Relaxed structures: Pt4Cu3

One point defect at a time was put into Pt4Cu3: Pt-on-Cu antisite; Pt vacancy (site 1 of 2); Pt vacancy (site 2 of 2). The perfect cell has 28 atoms. Its lattice was held, and the atoms relaxed.

A neutral Pt-on-Cu antisite in Pt4Cu3 (R3), 28-atom cell, relaxed in r2SCAN:
28
Lattice="-7.1322 0 0 3.5661 -6.1767 0 0 -4.1178 8.795" pbc="T T T"
Cu -4.584 -4.998 2.148
Pt -2.585 -3.264 2.15
Pt -0.509 -1.447 2.147
Pt 0.461 -6.754 2.154
Cu -2.056 -5.879 2.159
Pt -0.003 -4.139 2.2
Pt -5.098 -2.37 2.151
Pt -2.511 -7.345 4.392
Pt 2.029 -6.459 4.361
Cu -0.508 -5.563 4.359
Pt -3.058 -4.697 4.365
Cu -5.621 -3.83 4.359
Cu -0.998 -2.955 4.362
Pt -3.559 -2.065 4.409
Cu 1.523 -7.953 6.546
Pt 1.027 -5.297 6.527
Pt -1.526 -4.407 6.537
Pt -3.048 -8.822 6.554
Cu -0.992 -7.066 6.552
Pt -3.555 -6.177 6.613
Cu -4.075 -3.513 6.554
Pt 1.008 -9.428 8.73
Pt -1.528 -8.519 8.744
Cu -4.076 -7.63 8.746
Pt 0.538 -6.779 8.701
Cu -2.061 -5.892 8.748
Cu -4.57 -5.013 8.742
Pt -3.556 -10.273 8.751

A neutral Pt-on-Cu antisite in Pt4Cu3 (R3), 28-atom cell, relaxed in PBEsol:
28
Lattice="-7.0937 0 0 3.5469 -6.1434 0 0 -4.0956 8.7472" pbc="T T T"
Pt 0.461 -6.718 2.142
Cu -2.042 -5.849 2.147
Cu -4.558 -4.969 2.137
Pt -2.567 -3.245 2.137
Pt -5.069 -2.357 2.139
Pt -0.508 -1.441 2.137
Pt -0.003 -4.116 2.187
Pt 2.017 -6.425 4.338
Cu -0.508 -5.535 4.336
Pt -3.042 -4.672 4.339
Cu -5.589 -3.811 4.336
Cu -0.993 -2.938 4.341
Pt -2.501 -7.306 4.363
Pt -3.541 -2.054 4.383
Pt -3.032 -8.773 6.516
Cu 1.516 -7.912 6.511
Cu -0.988 -7.026 6.517
Pt 1.021 -5.268 6.494
Pt -1.519 -4.384 6.503
Cu -4.055 -3.494 6.519
Pt -3.538 -6.143 6.573
Pt 1.005 -9.376 8.684
Pt -1.52 -8.474 8.695
Cu -4.055 -7.59 8.699
Pt 0.535 -6.74 8.656
Cu -2.049 -5.862 8.699
Cu -4.545 -4.982 8.696
Pt -7.084 -4.076 8.706

A neutral Pt vacancy (site 1 of 2) in Pt4Cu3 (R3), 28-atom cell, relaxed in r2SCAN:
{"group": "R3", "cell": {"a": 7.132, "c": 26.385}, "sites": [["Cu", "9b", 0.0453, 0.2329, 0.9193], ["Cu", "9b", 0.0462, 0.2352, 0.4178], ["Cu", "9b", 0.0475, 0.2352, 0.1681], ["Cu", "9b", 0.0493, 0.2419, 0.6687], ["Pt", "3a", 0, 0, 0.2506], ["Pt", "3a", 0, 0, 0.5005], ["Pt", "3a", 0, 0, 0.75], ["Pt", "9b", 0.1393, 0.7109, 0.253], ["Pt", "9b", 0.1402, 0.7201, 0.002], ["Pt", "9b", 0.1416, 0.7134, 0.502], ["Pt", "9b", 0.1461, 0.7142, 0.75]]}

A neutral Pt vacancy (site 1 of 2) in Pt4Cu3 (R3), 28-atom cell, relaxed in PBEsol:
{"group": "R3", "cell": {"a": 7.094, "c": 26.242}, "sites": [["Cu", "9b", 0.0449, 0.2325, 0.9193], ["Cu", "9b", 0.0461, 0.2355, 0.4178], ["Cu", "9b", 0.0471, 0.2355, 0.1681], ["Cu", "9b", 0.0494, 0.2417, 0.6686], ["Pt", "3a", 0, 0, 0.2506], ["Pt", "3a", 0, 0, 0.5005], ["Pt", "3a", 0, 0, 0.75], ["Pt", "9b", 0.14, 0.7119, 0.2529], ["Pt", "9b", 0.1404, 0.7199, 0.002], ["Pt", "9b", 0.1414, 0.7133, 0.502], ["Pt", "9b", 0.146, 0.7144, 0.7502]]}

A neutral Pt vacancy (site 2 of 2) in Pt4Cu3 (R3), 28-atom cell, relaxed in r2SCAN:
27
Lattice="-7.1322 0 0 3.5661 -6.1767 0 0 -4.1178 8.795" pbc="T T T"
Pt -3.564 -6.173 0.006
Pt 0.482 -6.759 2.18
Cu -2.069 -5.901 2.188
Cu -4.576 -5.02 2.176
Pt -0.005 -4.098 2.226
Pt -2.572 -3.241 2.171
Pt -5.142 -2.317 2.203
Cu -0.497 -1.447 2.172
Pt 2.09 -6.519 4.335
Pt -3.045 -4.76 4.347
Cu -0.995 -2.929 4.349
Pt -0.051 -8.207 4.412
Cu -0.522 -5.601 4.361
Cu -5.613 -3.8 4.357
Pt -3.023 -8.796 6.465
Cu 1.534 -7.951 6.541
Cu -1.019 -7.071 6.524
Pt -3.531 -6.202 6.541
Pt 1.036 -5.304 6.53
Pt -1.522 -4.414 6.525
Cu -4.071 -3.504 6.533
Pt 1.017 -9.418 8.749
Pt -1.541 -8.516 8.732
Cu -4.07 -7.627 8.743
Cu -4.568 -5.016 8.745
Pt 0.522 -6.76 8.756
Cu -2.063 -5.884 8.753

A neutral Pt vacancy (site 2 of 2) in Pt4Cu3 (R3), 28-atom cell, relaxed in PBEsol:
27
Lattice="-7.0937 0 0 3.5469 -6.1434 0 0 -4.0956 8.7472" pbc="T T T"
Pt -3.543 -6.138 0.002
Pt 0.482 -6.724 2.167
Cu -2.057 -5.873 2.179
Cu -4.551 -4.99 2.164
Pt -0.006 -4.081 2.207
Pt -2.555 -3.224 2.158
Pt -5.113 -2.308 2.189
Cu -0.496 -1.44 2.159
Pt 2.076 -6.481 4.314
Cu -0.522 -5.573 4.337
Pt -3.029 -4.728 4.326
Cu -5.584 -3.786 4.33
Cu -0.987 -2.912 4.323
Pt -0.051 -8.168 4.386
Pt -3.007 -8.746 6.433
Cu 1.526 -7.908 6.506
Cu -1.012 -7.029 6.491
Pt -3.512 -6.166 6.507
Pt 1.03 -5.274 6.494
Pt -1.513 -4.387 6.491
Cu -4.051 -3.487 6.501
Pt 1.013 -9.367 8.7
Pt -1.533 -8.472 8.686
Cu -4.052 -7.585 8.699
Pt 0.517 -6.722 8.706
Cu -2.049 -5.853 8.706
Cu -4.543 -4.988 8.698
